Relaxed structures: Ti3Mo5CN7

Biaxial strain was applied to Ti3Mo5CN7 in the (010) plane. Positive strain is tensile. Indices refer to the conventional cell of the ordered crystal (Cm). On the hexagonal axes of the simpler crystal in which Ti and Mo aren't told apart, (010) is of the type {11-20}. The atoms and the rest of the lattice relaxed, so that the only stress is the imposed one.

Ti3Mo5CN7 (Cm), +1.2% biaxial strain in the (010) plane, relaxed in PBE (VASP):
{"group": "Cm", "cell": {"a": 10.05, "b": 5.696, "c": 5.686, "beta": 90.09}, "sites": [["C", "2a", 0.1645, 0, 0.7442], ["Mo", "2a", 0.0004, 0.5, 0.9903], ["Mo", "2a", 0.0004, 0, 0.989], ["Mo", "2a", 0.0035, 0, 0.4926], ["Mo", "4b", 0.2486, 0.2447, 0.4925], ["N", "2a", 0.1668, 0.5, 0.7444], ["N", "2a", 0.3325, 0.5, 0.2343], ["N", "2a", 0.3341, 0, 0.2378], ["N", "4b", 0.084, 0.2505, 0.2407], ["N", "4b", 0.4153, 0.25, 0.74], ["Ti", "2a", 0.4999, 0, 0.4915], ["Ti", "4b", 0.251, 0.2525, 0.9918]]}

Ti3Mo5CN7 (Cm), +2.4% biaxial strain in the (010) plane, relaxed in PBE (VASP):
{"group": "Cm", "cell": {"a": 10.169, "b": 5.654, "c": 5.753, "beta": 90.09}, "sites": [["C", "2a", 0.3367, 0.5, 0.2567], ["Mo", "2a", 0.4963, 0.5, 0.507], ["Mo", "2a", 0.4994, 0.5, 0.0113], ["Mo", "2a", 0.4995, 0, 0.0096], ["Mo", "4b", 0.2514, 0.2548, 0.5074], ["N", "2a", 0.1651, 0.5, 0.762], ["N", "2a", 0.1667, 0, 0.7665], ["N", "2a", 0.3341, 0, 0.2551], ["N", "4b", 0.0855, 0.25, 0.26], ["N", "4b", 0.4152, 0.2498, 0.7592], ["Ti", "2a", 0.0002, 0.5, 0.5083], ["Ti", "4b", 0.249, 0.2476, 0.0082]]}

Ti3Mo5CN7 (Cm), +3.6% biaxial strain in the (010) plane, relaxed in PBE (VASP):
{"group": "Cm", "cell": {"a": 10.288, "b": 5.618, "c": 5.82, "beta": 90.09}, "sites": [["C", "2a", 0.3377, 0.5, 0.2578], ["Mo", "2a", 0.4956, 0.5, 0.5062], ["Mo", "2a", 0.4993, 0.5, 0.0114], ["Mo", "2a", 0.4995, 0, 0.0093], ["Mo", "4b", 0.2516, 0.2545, 0.5074], ["N", "2a", 0.1646, 0.5, 0.7617], ["N", "2a", 0.1663, 0, 0.7676], ["N", "2a", 0.3348, 0, 0.2544], ["N", "4b", 0.086, 0.2498, 0.2601], ["N", "4b", 0.4147, 0.2499, 0.7589], ["Ti", "2a", 0.0002, 0.5, 0.5081], ["Ti", "4b", 0.2488, 0.2476, 0.0083]]}

Ti3Mo5CN7 (Cm), +3.6% biaxial strain in the (010) plane, other dimensions held, relaxed in PBE (VASP):
{"group": "Cm", "cell": {"a": 10.288, "b": 5.745, "c": 5.82, "beta": 90.09}, "sites": [["C", "2a", 0.3366, 0.5, 0.2566], ["Mo", "2a", 0.0004, 0, 0.0117], ["Mo", "2a", 0.4936, 0.5, 0.5061], ["Mo", "2a", 0.4994, 0, 0.009], ["Mo", "4b", 0.2527, 0.2587, 0.5071], ["N", "2a", 0.1655, 0.5, 0.7616], ["N", "2a", 0.1674, 0, 0.7675], ["N", "2a", 0.3335, 0, 0.2556], ["N", "4b", 0.0849, 0.2492, 0.2609], ["N", "4b", 0.416, 0.2498, 0.7587], ["Ti", "2a", 0.5, 0, 0.5078], ["Ti", "4b", 0.2482, 0.2463, 0.0084]]}
